Relaxed structures: Sc3InN4

In Sc3InN4, every In atom was replaced by Al or Ga. Each began in the structure of Sc3InN4, and the atoms and the lattice relaxed within its symmetry.

Sc3InN4 (Pmmn), relaxed in PBEsol:
{"group": "Pmmn", "origin": 2, "cell": {"a": 3.201, "b": 4.511, "c": 12.744}, "sites": [["In", "2a", 0.25, 0.25, 0.0658], ["N", "2b", 0.25, 0.75, 0.0661], ["N", "2b", 0.25, 0.75, 0.313], ["N", "2b", 0.25, 0.75, 0.5602], ["N", "2b", 0.25, 0.75, 0.8028], ["Sc", "2a", 0.25, 0.25, 0.3149], ["Sc", "2a", 0.25, 0.25, 0.5615], ["Sc", "2a", 0.25, 0.25, 0.8093]]}

Sc3AlN4 (Pmmn), relaxed in PBEsol:
{"group": "Pmmn", "origin": 2, "cell": {"a": 3.077, "b": 4.419, "c": 12.318}, "sites": [["Al", "2a", 0.25, 0.25, 0.0595], ["N", "2b", 0.25, 0.75, 0.0508], ["N", "2b", 0.25, 0.75, 0.3065], ["N", "2b", 0.25, 0.75, 0.5651], ["N", "2b", 0.25, 0.75, 0.8247], ["Sc", "2a", 0.25, 0.25, 0.3059], ["Sc", "2a", 0.25, 0.25, 0.5648], ["Sc", "2a", 0.25, 0.25, 0.8236]]}

Sc3AlN4 (Pmmn), relaxed in r2SCAN:
{"group": "Pmmn", "origin": 2, "cell": {"a": 3.089, "b": 4.445, "c": 12.387}, "sites": [["Al", "2a", 0.25, 0.25, 0.059], ["N", "2b", 0.25, 0.75, 0.0503], ["N", "2b", 0.25, 0.75, 0.3063], ["N", "2b", 0.25, 0.75, 0.5653], ["N", "2b", 0.25, 0.75, 0.8257], ["Sc", "2a", 0.25, 0.25, 0.3055], ["Sc", "2a", 0.25, 0.25, 0.5648], ["Sc", "2a", 0.25, 0.25, 0.8241]]}

Sc3GaN4 (Pmmn), relaxed in PBEsol:
{"group": "Pmmn", "origin": 2, "cell": {"a": 3.119, "b": 4.451, "c": 12.357}, "sites": [["Ga", "2a", 0.25, 0.25, 0.0612], ["N", "2b", 0.25, 0.75, 0.0529], ["N", "2b", 0.25, 0.75, 0.3069], ["N", "2b", 0.25, 0.75, 0.5637], ["N", "2b", 0.25, 0.75, 0.8184], ["Sc", "2a", 0.25, 0.25, 0.3077], ["Sc", "2a", 0.25, 0.25, 0.5643], ["Sc", "2a", 0.25, 0.25, 0.822]]}

Sc3GaN4 (Pmmn), relaxed in r2SCAN:
{"group": "Pmmn", "origin": 2, "cell": {"a": 3.131, "b": 4.478, "c": 12.429}, "sites": [["Ga", "2a", 0.25, 0.25, 0.0607], ["N", "2b", 0.25, 0.75, 0.0527], ["N", "2b", 0.25, 0.75, 0.3069], ["N", "2b", 0.25, 0.75, 0.5641], ["N", "2b", 0.25, 0.75, 0.8196], ["Sc", "2a", 0.25, 0.25, 0.3074], ["Sc", "2a", 0.25, 0.25, 0.5645], ["Sc", "2a", 0.25, 0.25, 0.8224]]}

Sc3GaN4 (Pmmn), held on the lattice of Sc3InN4, relaxed in PBEsol:
{"group": "Pmmn", "origin": 2, "cell": {"a": 3.201, "b": 4.511, "c": 12.744}, "sites": [["Ga", "2a", 0.25, 0.25, 0.0601], ["N", "2b", 0.25, 0.75, 0.0532], ["N", "2b", 0.25, 0.75, 0.3071], ["N", "2b", 0.25, 0.75, 0.5634], ["N", "2b", 0.25, 0.75, 0.8174], ["Sc", "2a", 0.25, 0.25, 0.3078], ["Sc", "2a", 0.25, 0.25, 0.5639], ["Sc", "2a", 0.25, 0.25, 0.8209]]}

Sc3GaN4 (Pmmn), held on the lattice of Sc3InN4, relaxed in r2SCAN:
{"group": "Pmmn", "origin": 2, "cell": {"a": 3.217, "b": 4.538, "c": 12.815}, "sites": [["Ga", "2a", 0.25, 0.25, 0.0597], ["N", "2b", 0.25, 0.75, 0.0529], ["N", "2b", 0.25, 0.75, 0.307], ["N", "2b", 0.25, 0.75, 0.5638], ["N", "2b", 0.25, 0.75, 0.8187], ["Sc", "2a", 0.25, 0.25, 0.3075], ["Sc", "2a", 0.25, 0.25, 0.5642], ["Sc", "2a", 0.25, 0.25, 0.8216]]}
